In3Al3S2Te4 (Cm)

This crystal was derived from In3Ga3S2Te4 (Cm; itself made from GaTe by substitution) by replacing Ga by Al.

r2SCAN+D3(BJ): meta-GGA DFT (VASP), gave the structure
HSE06+D3(BJ): hybrid DFT (VASP), at the r2SCAN+D3(BJ) geometry
rev-vdW-DF2: plane-wave DFT (VASP), relaxed for itself

Computing times, on virtual CPUs of a shared Intel Xeon server
Method | k-points | One run
r2SCAN+D3(BJ) (VASP) | 6×6×3 | not given
r2SCAN+D3(BJ) (GPAW) | 6×6×3 | 34 min on 8 CPUs
rev-vdW-DF2 (VASP) | 6×6×3 | not given
r2SCAN (VASP) | 6×6×3 | not given
HSE06+D3(BJ) (VASP) | 4×4×2 | not given
One run is the wall time to compute the 12-atom cell from scratch, at fixed geometry with those k-points, plus any analysis of its bands, orbitals and charges, which differs between methods.

Spin-orbit coupling is left out of the properties listed below, though the crystal holds Te. The formation energy's elemental references include the S8 molecule.

data_In3Al3S2Te4
_symmetry_space_group_name_H-M 'Cm'
_symmetry_Int_Tables_number 8
_cell_length_a 18.801
_cell_length_b 3.985
_cell_length_c 10.396
_cell_angle_alpha 90
_cell_angle_beta 106.36
_cell_angle_gamma 90
loop_
_atom_site_label
_atom_site_fract_x
_atom_site_fract_y
_atom_site_fract_z
S1 0.8696 0 0.9241
S2 0.1259 0 0.0754
Al1 0.1315 0 0.4459
Al2 0.4369 0 0.9123
Al3 0.5605 0 0.0922
In1 0.8706 0 0.5506
In2 0.7691 0 0.6965
In3 0.2287 0 0.3035
Te1 0.8294 0 0.2699
Te2 0.1654 0 0.7103
Te3 0.4719 0 0.6759
Te4 0.5405 0 0.3433

At 0 K, the machine-learned potential MACE-MPA-0+D3(BJ) finds no imaginary vibration in a supercell of 48 atoms.

Band gap (eV): r2SCAN+D3(BJ) gives 1.57, HSE06+D3(BJ) gives 1.91, rev-vdW-DF2 gives 1.07
Formation energy (eV/atom): r2SCAN+D3(BJ) gives −0.534, rev-vdW-DF2 gives −0.440
Volume per atom (Å³): r2SCAN+D3(BJ) gives 31.14, rev-vdW-DF2 gives 31.04
Harmonic-mean electron mass (m_e): r2SCAN+D3(BJ) gives 0.449, rev-vdW-DF2 gives 0.238

In r2SCAN+D3(BJ) the gap is indirect; the conduction edge is mainly In s and Te p.